Relaxed structures: ZnSiN2

In ZnSiN2, one Zn atom in 8 was replaced by Cu, Ag or In. All runs used one cell of 32 atoms, in which the atoms and the lattice relaxed.

ZnSiN2 (Pna21), relaxed in r2SCAN+D4:
{"group": "Pna2_1", "cell": {"a": 5.22, "b": 6.234, "c": 5.008}, "sites": [["N", "4a", 0.0558, 0.4009, 0.6532], ["N", "4a", 0.1073, 0.8484, 0.5951], ["Si", "4a", 0.0729, 0.3749, 0.9994], ["Zn", "4a", 0.0834, 0.8755, 0.0002]]}

Cu substituting for Zn in ZnSiN2 (Pna21), 1 in 8, spin-polarized, relaxed in r2SCAN:
32
Lattice="-5.2336 -0.0018 5.036 5.1974 -0.0009 4.9983 -0.0176 6.2723 5.0155" pbc="T T T"
N 0.53 0.954 2.025
Si -0.394 2.354 2.508
N -2.914 0.613 4.245
N 2.308 0.615 4.231
N -0.308 2.513 4.248
Zn 0.416 0.78 5.006
Zn -2.207 2.339 5.021
Zn 3.047 2.344 5.002
Si 0.375 3.904 5.026
N 0.27 3.751 6.759
N -2.344 5.656 6.763
N 0.529 0.952 7.044
N 3.132 2.189 7.035
N -2.074 2.184 7.064
Si -3.022 0.784 7.526
Si 2.204 0.786 7.52
Si -0.397 2.352 7.53
Zn -3.063 3.919 7.538
Zn 2.153 3.922 7.52
Zn -0.456 5.493 7.523
N -0.294 2.529 9.272
N -3.191 4.074 9.573
N 2.023 4.091 9.557
N -0.594 5.321 9.563
N 4.639 5.301 9.562
Cu 0.322 0.769 9.993
Si 0.353 3.933 10.047
Si -2.272 5.489 10.042
Si 2.957 5.488 10.032
N 0.245 3.761 11.781
N -2.362 5.655 11.78
Zn -0.473 5.497 12.554

Cu substituting for Zn in ZnSiN2 (Pna21), 1 in 8, spin-polarized, relaxed in PBEsol:
32
Lattice="-5.2325 -0.0023 5.0346 5.2029 -0.0008 5.0038 -0.0139 6.2516 5.0173" pbc="T T T"
N 0.53 0.942 2.02
Si -0.395 2.348 2.507
N 2.305 0.622 4.24
N -2.925 0.62 4.253
N -0.315 2.496 4.254
Zn 0.421 0.778 5.01
Zn -2.206 2.333 5.025
Zn 3.058 2.33 5.011
Si 0.381 3.893 5.026
N 0.281 3.749 6.766
N -2.334 5.627 6.77
N 0.529 0.941 7.035
N 3.132 2.189 7.034
N -2.076 2.185 7.055
Si -3.02 0.781 7.528
Si 2.204 0.782 7.522
Si -0.397 2.344 7.533
Zn -3.062 3.905 7.542
Zn 2.155 3.909 7.529
Zn -0.453 5.475 7.527
N -0.299 2.514 9.278
N -3.179 4.048 9.565
N 2.036 4.069 9.553
N -0.584 5.315 9.557
N 4.653 5.292 9.555
Cu 0.352 0.769 10.008
Si 0.36 3.92 10.048
Si -2.264 5.467 10.046
Si 2.972 5.47 10.036
N 0.259 3.759 11.79
N -2.347 5.624 11.79
Zn -0.466 5.481 12.566

Cu substituting for Zn in ZnSiN2 (Pna21), 1 in 8, spin-polarized, relaxed in r2SCAN+D4:
32
Lattice="-5.2194 -0.0022 5.0213 5.1823 -0.0012 4.9827 -0.0179 6.2538 4.9999" pbc="T T T"
N 0.526 0.949 2.013
Si -0.394 2.348 2.5
N -2.905 0.613 4.234
N 2.299 0.614 4.218
N -0.308 2.503 4.236
Zn 0.413 0.777 4.991
Zn -2.201 2.333 5.006
Zn 3.036 2.337 4.986
Si 0.375 3.892 5.01
N 0.27 3.741 6.74
N -2.337 5.637 6.744
N 0.525 0.947 7.022
N -2.071 2.179 7.041
N 3.121 2.184 7.011
Si -3.015 0.781 7.503
Si 2.196 0.783 7.498
Si -0.398 2.345 7.507
Zn -3.054 3.907 7.516
Zn 2.147 3.91 7.497
Zn -0.455 5.476 7.501
N -0.297 2.521 9.246
N -3.181 4.06 9.542
N 2.018 4.076 9.526
N -0.591 5.307 9.533
N 4.626 5.286 9.532
Cu 0.321 0.767 9.96
Si 0.352 3.922 10.016
Si -2.265 5.473 10.011
Si 2.948 5.471 10.001
N 0.244 3.751 11.747
N -2.354 5.635 11.746
Zn -0.472 5.48 12.518

Ag substituting for Zn in ZnSiN2 (Pna21), 1 in 8, spin-polarized, relaxed in r2SCAN:
32
Lattice="-5.2617 -0.0038 5.0418 5.2421 -0.0052 5.0215 -0.0107 6.3273 5.026" pbc="T T T"
N 0.548 0.952 2.156
Si -0.396 2.384 2.534
N -2.767 0.63 4.214
N 2.351 0.607 4.26
N -0.278 2.512 4.271
Zn 0.436 0.78 5.027
Zn -2.211 2.369 5.022
Zn 3.052 2.382 5.018
Si 0.386 3.924 5.026
N 0.287 3.788 6.762
N 3.18 2.214 7.048
N 0.56 0.973 7.107
N -2.079 2.194 7.066
Si 2.267 0.793 7.542
Si -0.399 2.395 7.535
Zn 2.173 3.956 7.535
Si -3 0.785 7.564
Zn -3.075 3.952 7.55
Zn -0.463 5.519 7.563
N -0.385 2.677 9.245
N 4.593 5.197 9.528
N -3.207 4.141 9.585
N 2.022 4.107 9.58
N -0.56 5.382 9.62
Ag 0.31 0.756 10.02
Si 0.356 3.974 10.075
Si -2.252 5.548 10.059
Si 2.97 5.496 10.053
N 0.271 3.769 11.813
N -2.363 5.706 11.805
N 2.894 5.694 11.785
Zn -0.46 5.53 12.569

Ag substituting for Zn in ZnSiN2 (Pna21), 1 in 8, spin-polarized, relaxed in PBEsol:
32
Lattice="-5.2533 -0.002 5.0504 5.2344 -0.0032 5.0309 -0.0101 6.3066 5.0374" pbc="T T T"
N 0.54 0.942 2.166
Si -0.394 2.373 2.541
N -2.8 0.633 4.227
N 2.351 0.617 4.276
N -0.296 2.502 4.289
Zn 0.44 0.783 5.031
Zn -2.211 2.36 5.039
Zn 3.062 2.368 5.036
Si 0.391 3.911 5.039
N 0.293 3.788 6.78
N -2.337 5.671 6.784
N 0.55 0.962 7.091
N -2.083 2.198 7.072
N 3.167 2.216 7.06
Si 2.252 0.791 7.545
Si -0.399 2.387 7.545
Si -3.006 0.786 7.58
Zn -3.07 3.938 7.569
Zn 2.169 3.946 7.557
Zn -0.458 5.504 7.58
N -0.378 2.66 9.262
N 4.607 5.199 9.535
N -3.19 4.11 9.596
N 2.031 4.091 9.591
N -0.559 5.377 9.628
Ag 0.313 0.765 10.049
Si 0.361 3.967 10.095
Si -2.251 5.525 10.083
Si 2.977 5.484 10.075
N 0.277 3.771 11.84
N -2.355 5.681 11.834
Zn -0.459 5.518 12.594

Ag substituting for Zn in ZnSiN2 (Pna21), 1 in 8, spin-polarized, relaxed in r2SCAN+D4:
32
Lattice="-5.2464 -0.0034 5.028 5.2262 -0.0056 5.0071 -0.0114 6.3082 5.012" pbc="T T T"
N 0.544 0.947 2.147
Si -0.396 2.377 2.526
N -2.761 0.63 4.204
N 2.342 0.607 4.249
N -0.279 2.502 4.26
Zn 0.434 0.778 5.015
Zn -2.205 2.363 5.009
Zn 3.04 2.374 5.003
Si 0.385 3.912 5.012
N 0.286 3.778 6.744
N -2.076 2.189 7.044
N 3.167 2.208 7.026
N 0.556 0.968 7.086
Si -2.993 0.783 7.543
Si 2.259 0.79 7.52
Si -0.4 2.388 7.515
Zn -3.065 3.94 7.529
Zn 2.167 3.944 7.514
Zn -0.461 5.502 7.542
N -0.386 2.668 9.221
N 4.581 5.183 9.499
N -3.197 4.127 9.557
N 2.016 4.093 9.551
N -0.558 5.368 9.592
Ag 0.31 0.755 9.994
Si 0.355 3.962 10.047
Si -2.245 5.531 10.032
Si 2.961 5.48 10.025
N 0.271 3.76 11.782
N -2.356 5.687 11.774
N 2.884 5.675 11.753
Zn -0.459 5.514 12.534

In substituting for Zn in ZnSiN2 (Pna21), 1 in 8, relaxed in r2SCAN:
32
Lattice="-5.2576 0.0016 5.0702 5.2737 0.0027 5.0869 0.0087 6.3382 5.0812" pbc="T T T"
N 0.579 0.962 2.221
Si -0.378 2.384 2.586
N -2.82 0.622 4.245
N 2.396 0.617 4.322
N -0.275 2.53 4.325
Zn 0.469 0.793 5.078
Zn -2.175 2.392 5.073
Zn 3.061 2.404 5.091
Si 0.392 3.935 5.075
N 0.308 3.808 6.815
N -2.054 2.199 7.124
N 3.227 2.214 7.145
N 0.593 0.986 7.168
Si 2.295 0.796 7.594
Si -0.376 2.411 7.584
Zn -3.061 3.956 7.611
Zn 2.201 3.968 7.62
Si -2.976 0.797 7.655
Zn -0.438 5.528 7.661
N -0.345 2.673 9.309
N 4.648 5.244 9.608
N 2.054 4.13 9.679
N -3.189 4.157 9.668
N -0.539 5.395 9.72
In 0.409 0.79 10.158
Si 0.387 3.988 10.169
Si -2.221 5.547 10.162
Si 3.011 5.512 10.161
N 0.312 3.769 11.912
N -2.343 5.733 11.904
N 2.947 5.707 11.904
Zn -0.429 5.537 12.645

In substituting for Zn in ZnSiN2 (Pna21), 1 in 8, relaxed in PBEsol:
32
Lattice="-5.2612 0.0013 5.074 5.2757 0.0024 5.089 0.0079 6.3155 5.0838" pbc="T T T"
N 0.57 0.949 2.212
Si -0.384 2.378 2.588
N -2.824 0.63 4.251
N 2.387 0.624 4.329
N -0.284 2.512 4.333
Zn 0.47 0.79 5.087
Zn -2.176 2.384 5.082
Zn 3.061 2.395 5.098
Si 0.397 3.922 5.079
N 0.315 3.804 6.826
N -2.322 5.674 6.826
N -2.064 2.2 7.121
N 3.221 2.216 7.137
N 0.586 0.973 7.162
Si 2.292 0.793 7.595
Si -0.381 2.4 7.587
Zn -3.065 3.942 7.62
Zn 2.2 3.954 7.628
Si -2.982 0.794 7.658
Zn -0.443 5.506 7.668
N -0.355 2.649 9.322
N 4.655 5.237 9.605
N -3.187 4.134 9.665
N 2.06 4.104 9.674
N -0.535 5.382 9.714
In 0.415 0.786 10.168
Si 0.39 3.972 10.175
Si -2.219 5.526 10.167
Si 3.012 5.493 10.165
N 0.318 3.766 11.925
N -2.339 5.702 11.916
Zn -0.432 5.518 12.656

In substituting for Zn in ZnSiN2 (Pna21), 1 in 8, relaxed in r2SCAN+D4:
32
Lattice="-5.2415 0.0014 5.0556 5.2585 0.0028 5.0733 0.0093 6.3186 5.067" pbc="T T T"
N 0.576 0.956 2.216
Si -0.377 2.376 2.58
N -2.813 0.622 4.234
N 2.389 0.618 4.312
N -0.276 2.519 4.315
Zn 0.468 0.79 5.065
Zn -2.171 2.385 5.059
Zn 3.052 2.398 5.079
Si 0.393 3.922 5.06
N 0.31 3.799 6.796
N 0.59 0.981 7.146
N -2.05 2.194 7.102
N 3.217 2.209 7.123
Si -2.967 0.794 7.634
Si 2.288 0.794 7.573
Si -0.375 2.404 7.562
Zn -3.049 3.943 7.59
Zn 2.197 3.956 7.6
Zn -0.434 5.51 7.64
N -0.345 2.666 9.282
N -3.177 4.143 9.638
N 2.051 4.115 9.65
N 4.636 5.227 9.578
N -0.535 5.381 9.692
In 0.405 0.787 10.131
Si 0.387 3.976 10.141
Si -2.212 5.53 10.133
Si 3.004 5.495 10.132
N 0.314 3.758 11.88
N -2.334 5.713 11.872
N 2.942 5.687 11.872
Zn -0.425 5.52 12.609
